Relaxed structures: ReMoO6

Biaxial strain was applied to ReMoO6 in the (100) plane. Positive strain is tensile. Indices refer to the conventional cell of the ordered crystal (Cmmm). On the hexagonal axes of the simpler crystal in which Mo and Re aren't told apart, (100) is of the type {11-20}. The atoms and the rest of the lattice relaxed, so that the only stress is the imposed one.

ReMoO6 (Cmmm), -1.5% biaxial strain in the (100) plane, relaxed in PBE:
{"group": "Cmmm", "cell": {"a": 7.431, "b": 12.629, "c": 7.476}, "sites": [["Mo", "2c", 0, 0.5, 0.5], ["Mo", "4e", 0.25, 0.25, 0], ["O", "4i", 0, 0.2149, 0], ["O", "4j", 0, 0.215, 0.5], ["O", "4l", 0, 0.5, 0.2489], ["O", "8m", 0.25, 0.25, 0.2525], ["O", "8p", 0.1768, 0.3949, 0], ["O", "8q", 0.1806, 0.3922, 0.5], ["Re", "2b", 0, 0.5, 0], ["Re", "4f", 0.25, 0.25, 0.5]]}

ReMoO6 (Cmmm), -0.75% biaxial strain in the (100) plane, relaxed in PBE:
{"group": "Cmmm", "cell": {"a": 7.412, "b": 12.725, "c": 7.533}, "sites": [["Mo", "2c", 0, 0.5, 0.5], ["Mo", "4e", 0.25, 0.25, 0], ["O", "4i", 0, 0.2152, 0], ["O", "4j", 0, 0.2152, 0.5], ["O", "4l", 0, 0.5, 0.2487], ["O", "8m", 0.25, 0.25, 0.2527], ["O", "8p", 0.1762, 0.3945, 0], ["O", "8q", 0.1797, 0.3915, 0.5], ["Re", "2b", 0, 0.5, 0], ["Re", "4f", 0.25, 0.25, 0.5]]}

ReMoO6 (Cmmm), +0.75% biaxial strain in the (100) plane, relaxed in PBE:
{"group": "Cmmm", "cell": {"a": 7.376, "b": 12.917, "c": 7.646}, "sites": [["Mo", "2c", 0, 0.5, 0.5], ["Mo", "4e", 0.25, 0.25, 0], ["O", "4i", 0, 0.2156, 0], ["O", "4j", 0, 0.2154, 0.5], ["O", "4l", 0, 0.5, 0.2485], ["O", "8m", 0.25, 0.25, 0.2533], ["O", "8p", 0.1753, 0.3937, 0], ["O", "8q", 0.1779, 0.3902, 0.5], ["Re", "2b", 0, 0.5, 0], ["Re", "4f", 0.25, 0.25, 0.5]]}

ReMoO6 (Cmmm), +1.5% biaxial strain in the (100) plane, relaxed in PBE:
{"group": "Cmmm", "cell": {"a": 7.359, "b": 13.013, "c": 7.703}, "sites": [["Mo", "2c", 0, 0.5, 0.5], ["Mo", "4e", 0.25, 0.25, 0], ["O", "4i", 0, 0.2159, 0], ["O", "4j", 0, 0.2156, 0.5], ["O", "4l", 0, 0.5, 0.2484], ["O", "8m", 0.25, 0.25, 0.2536], ["O", "8p", 0.1749, 0.3934, 0], ["O", "8q", 0.1771, 0.3895, 0.5], ["Re", "2b", 0, 0.5, 0], ["Re", "4f", 0.25, 0.25, 0.5]]}

ReMoO6 (Cmmm), +1.5% biaxial strain in the (100) plane, other dimensions held, relaxed in PBE:
{"group": "Cmmm", "cell": {"a": 7.393, "b": 13.013, "c": 7.703}, "sites": [["Mo", "2c", 0, 0.5, 0.5], ["Mo", "4e", 0.25, 0.25, 0], ["O", "4i", 0, 0.2165, 0], ["O", "4j", 0, 0.2161, 0.5], ["O", "4l", 0, 0.5, 0.2482], ["O", "8m", 0.25, 0.25, 0.2536], ["O", "8p", 0.1742, 0.3932, 0], ["O", "8q", 0.1765, 0.3895, 0.5], ["Re", "2b", 0, 0.5, 0], ["Re", "4f", 0.25, 0.25, 0.5]]}
